Relaxed structures: TiNbCo4

In TiNbCo4, one Nb atom in 4 was replaced by Cr, Zr or Mo. All runs used one cell of 24 atoms, in which the atoms and the lattice relaxed.

Cr substituting for Nb in TiNbCo4 (F-43m), 1 in 4, spin-polarized, relaxed in PBE (VASP):
{"group": "P-43m", "cell": {"a": 6.655}, "sites": [["Co", "4e", 0.3762, 0.3762, 0.6238], ["Co", "12i", 0.1255, 0.1255, 0.6245], ["Cr", "1a", 0, 0, 0], ["Nb", "3c", 0, 0.5, 0.5], ["Ti", "4e", 0.2393, 0.2393, 0.2393]]}

Zr substituting for Nb in TiNbCo4 (F-43m), 1 in 4, spin-polarized, relaxed in PBE (VASP):
{"group": "P-43m", "cell": {"a": 6.706}, "sites": [["Co", "4e", 0.3755, 0.3755, 0.6245], ["Co", "12i", 0.1263, 0.1263, 0.6205], ["Nb", "3c", 0, 0.5, 0.5], ["Ti", "4e", 0.254, 0.254, 0.254], ["Zr", "1a", 0, 0, 0]]}

Mo substituting for Nb in TiNbCo4 (F-43m), 1 in 4, spin-polarized, relaxed in PBE (VASP):
{"group": "P-43m", "cell": {"a": 6.667}, "sites": [["Co", "4e", 0.3761, 0.3761, 0.6239], ["Co", "12i", 0.1242, 0.1242, 0.6252], ["Mo", "1a", 0, 0, 0], ["Nb", "3c", 0, 0.5, 0.5], ["Ti", "4e", 0.2441, 0.2441, 0.2441]]}
